Crystal record: Bi2Sb4S3Te6 (Cm)

The starting structure is that of Sb2Te3 (R-3m), with 1/3 of the Te replaced by S and 1/3 of the Sb replaced by Bi in one ordered arrangement.

Structure relaxed by HSE06+D3 in the program VASP. Relaxed separately: r2SCAN+D3(BJ) (our DFT code) and the machine-learned potential PET-OMat-S+D3(BJ).

Computing times, on virtual CPUs of a shared AMD EPYC server
Method | k-points | One run
HSE06+D3 (VASP) | 3×3×3 | not given
r2SCAN+D3(BJ) (our DFT code) | 6×6×6 | 3.1 min on 6 CPUs
GLLB-SC (GPAW) | 6×6×6 | not given
HISS (our DFT code) | 4×4×4 | 4.3 min on 8 CPUs
PET-OMat-S+D3(BJ) | n/a | under 1 s on 1 CPU
One run is the wall time to compute the 15-atom cell from scratch, at fixed geometry with those k-points, plus any analysis of its bands, orbitals and charges, which differs between methods. Semilocal runs correct the energies, forces and stresses of HSE06+D3 (VASP) and HISS (our DFT code) for a coarse k-mesh, and a single run's time leaves them out.

Spin-orbit coupling is left out of the properties listed below, though the crystal holds Bi, Sb and Te. The formation energy's elemental references include the S8 molecule. HSE06+D3 (VASP): In tests on layered crystals, this functional mostly had a layer's own lattice within 1%, but put the layers 2 to 3% too far apart. The HSE06+D3 k-mesh is coarse, which can put its gap about 0.1 eV off.

Monoclinic, Cm (No. 8), with a = 20.594 Å, b = 4.163 Å, c = 13.827 Å, β = 129.4°
S 2a (0.0074, 0, 0.9957), 2a (0.3037, 0, 0.9384), 2a (0.0260, 0, 0.7425)
Sb 2a (0.1942, 0, 0.1913), 2a (0.8712, 0, 0.5433), 2a (0.1339, 0, 0.4672), 2a (0.5215, 0, 0.8666)
Te 2a (0.9518, 0, 0.2549), 2a (0.7095, 0, 0.0557), 2a (0.6188, 0, 0.6057), 2a (0.3812, 0, 0.4001), 2a (0.6700, 0, 0.3377), 2a (0.3295, 0, 0.6656)
Bi 2a (0.4751, 0, 0.1217), 2a (0.8064, 0, 0.8136)

Property | HSE06+D3 | r2SCAN+D3(BJ) | PET-OMat-S+D3(BJ)
Band gap (eV) | 0.64 | 0.46 | n/a
Formation energy (eV/atom) | n/a | −0.218 | −0.216
Volume per atom (Å³) | 30.55 | 30.73 | 29.75
Harmonic-mean electron mass (m_e) | n/a | 0.277 | n/a

In HSE06+D3 the gap is indirect. rVV10 in our DFT code disagrees on the band gap, giving 0.19 eV.

At 0 K, PET-OMat-S+D3(BJ) finds it unstable, with imaginary vibration at the zone centre (down to 26i cm⁻¹).